Relaxed structures: TaCo4Al5

Films of TaCo4Al5 with (101) faces were cut to different thicknesses. Each has the bulk's composition, and bare surfaces. Indices refer to the conventional cell of the ordered crystal (P4/mmm). The in-plane lattice was held at the bulk's, and all atoms relaxed.

The (101) surface of TaCo4Al5 (P4/mmm), 5.6 Å film, relaxed in r2SCAN:
20
Lattice="15.6345 0 0 0 2.8271 0 0 0 18.0437" pbc="T T F"
Al 1.256 1.414 6.31
Co 9.342 0 6.92
Al 4.629 1.414 6.943
Co 12.159 0 7.455
Co 2.845 0 7.593
Ta 14.675 0 7.59
Al 7.541 1.414 7.636
Co 5.698 0 8.532
Al 10.32 1.414 8.51
Al 1.203 1.414 8.869
Al 12.898 1.414 9.175
Co 8.403 0 9.511
Al 3.781 1.414 9.534
Al 6.56 1.414 10.408
Co 11.256 0 10.451
Ta 15.061 0 10.453
Co 1.942 0 10.589
Co 4.759 0 11.124
Al 9.472 1.414 11.1
Al 12.845 1.414 11.734

The (101) surface of TaCo4Al5 (P4/mmm), 5.6 Å film, relaxed in PBEsol:
20
Lattice="15.6145 0 0 0 2.8235 0 0 0 18.0437" pbc="T T F"
Al 1.21 1.412 6.275
Al 4.637 1.412 6.895
Co 9.402 0 6.952
Co 2.829 0 7.529
Co 12.131 0 7.484
Ta 14.632 0 7.593
Al 7.573 1.412 7.644
Co 5.712 0 8.489
Al 10.307 1.412 8.582
Al 1.197 1.412 8.832
Al 12.886 1.412 9.212
Al 3.776 1.412 9.462
Co 8.371 0 9.555
Al 6.51 1.412 10.4
Co 11.254 0 10.515
Ta 15.065 0 10.451
Co 1.952 0 10.56
Co 4.681 0 11.092
Al 9.446 1.412 11.149
Al 12.872 1.412 11.769

The (101) surface of TaCo4Al5 (P4/mmm), 8.3 Å film, relaxed in r2SCAN:
30
Lattice="15.6345 0 0 0 2.8271 0 0 0 20.8207" pbc="T T F"
Al 1.397 1.414 6.59
Co 9.155 0 6.695
Co 12.271 0 7.149
Al 4.546 1.414 7.157
Ta 14.771 0 7.557
Al 7.47 1.414 7.571
Co 2.861 0 7.995
Al 10.299 1.414 8.16
Co 5.749 0 8.661
Al 12.796 1.414 8.906
Al 1.171 1.414 9.202
Co 8.515 0 9.328
Al 4.026 1.414 9.783
Co 11.214 0 10.014
Ta 14.612 0 10.41
Al 6.795 1.414 10.41
Co 2.376 0 10.807
Al 9.563 1.414 11.037
Co 5.075 0 11.493
Al 12.418 1.414 11.619
Al 0.794 1.414 11.914
Co 7.841 0 12.16
Al 3.291 1.414 12.661
Co 10.729 0 12.825
Ta 14.453 0 13.264
Al 6.12 1.414 13.25
Co 1.319 0 13.671
Al 9.044 1.414 13.664
Co 4.435 0 14.125
Al 12.193 1.414 14.231

The (101) surface of TaCo4Al5 (P4/mmm), 8.3 Å film, relaxed in PBEsol:
30
Lattice="15.6145 0 0 0 2.8235 0 0 0 20.8207" pbc="T T F"
Al 1.378 1.412 6.58
Co 9.192 0 6.69
Al 4.551 1.412 7.136
Co 12.25 0 7.154
Ta 14.729 0 7.561
Al 7.488 1.412 7.565
Co 2.852 0 7.975
Al 10.287 1.412 8.191
Co 5.762 0 8.642
Al 12.773 1.412 8.923
Al 1.16 1.412 9.185
Co 8.508 0 9.345
Al 4.031 1.412 9.759
Co 11.197 0 10.044
Ta 14.593 0 10.41
Al 6.786 1.412 10.41
Co 2.375 0 10.777
Al 9.541 1.412 11.062
Co 5.064 0 11.476
Al 12.412 1.412 11.636
Al 0.799 1.412 11.897
Co 7.81 0 12.178
Al 3.286 1.412 12.63
Co 10.721 0 12.845
Ta 14.458 0 13.26
Al 6.084 1.412 13.256
Co 1.322 0 13.667
Al 9.021 1.412 13.685
Co 4.381 0 14.131
Al 12.194 1.412 14.241

The (101) surface of TaCo4Al5 (P4/mmm), 11.1 Å film, relaxed in r2SCAN:
40
Lattice="15.6345 0 0 0 2.8271 0 0 0 23.5977" pbc="T T F"
Co 9.09 0 6.635
Al 1.443 1.414 6.657
Co 12.32 0 7.098
Al 4.517 1.414 7.201
Al 7.43 1.414 7.543
Ta 14.832 0 7.582
Al 10.317 1.414 8.036
Co 2.864 0 8.092
Co 5.734 0 8.678
Al 12.82 1.414 8.855
Co 8.523 0 9.263
Al 1.174 1.414 9.292
Al 4.02 1.414 9.837
Co 11.185 0 9.894
Ta 14.611 0 10.414
Al 6.844 1.414 10.373
Co 2.367 0 10.923
Al 9.564 1.414 10.979
Co 5.172 0 11.504
Al 12.322 1.414 11.517
Co 7.906 0 12.094
Al 0.757 1.414 12.08
Al 3.515 1.414 12.619
Co 10.711 0 12.675
Ta 14.102 0 13.184
Al 6.235 1.414 13.225
Co 1.894 0 13.704
Al 9.059 1.414 13.76
Co 4.555 0 14.335
Al 11.904 1.414 14.306
Al 0.258 1.414 14.743
Co 7.344 0 14.919
Co 10.215 0 15.506
Al 2.761 1.414 15.561
Ta 13.88 0 16.016
Al 5.648 1.414 16.055
Al 8.562 1.414 16.397
Co 0.758 0 16.5
Al 11.635 1.414 16.941
Co 3.988 0 16.963

The (101) surface of TaCo4Al5 (P4/mmm), 11.1 Å film, relaxed in PBEsol:
40
Lattice="15.6145 0 0 0 2.8235 0 0 0 23.5977" pbc="T T F"
Co 9.1 0 6.629
Al 1.435 1.412 6.657
Co 12.336 0 7.088
Al 4.515 1.412 7.19
Al 7.432 1.412 7.539
Ta 14.802 0 7.584
Al 10.322 1.412 8.034
Co 2.853 0 8.088
Co 5.738 0 8.671
Al 12.807 1.412 8.867
Co 8.525 0 9.262
Al 1.168 1.412 9.29
Al 4.019 1.412 9.829
Co 11.167 0 9.902
Ta 14.595 0 10.42
Al 6.844 1.412 10.369
Co 2.361 0 10.914
Al 9.547 1.412 10.989
Co 5.171 0 11.495
Al 12.307 1.412 11.522
Co 7.891 0 12.103
Al 0.755 1.412 12.076
Al 3.515 1.412 12.608
Co 10.701 0 12.684
Ta 14.081 0 13.178
Al 6.218 1.412 13.228
Co 1.895 0 13.696
Al 9.043 1.412 13.769
Co 4.536 0 14.335
Al 11.894 1.412 14.307
Al 0.255 1.412 14.73
Co 7.324 0 14.926
Co 10.209 0 15.51
Al 2.739 1.412 15.564
Ta 13.874 0 16.013
Al 5.63 1.412 16.059
Al 8.546 1.412 16.408
Co 0.726 0 16.509
Al 11.627 1.412 16.941
Co 3.961 0 16.969
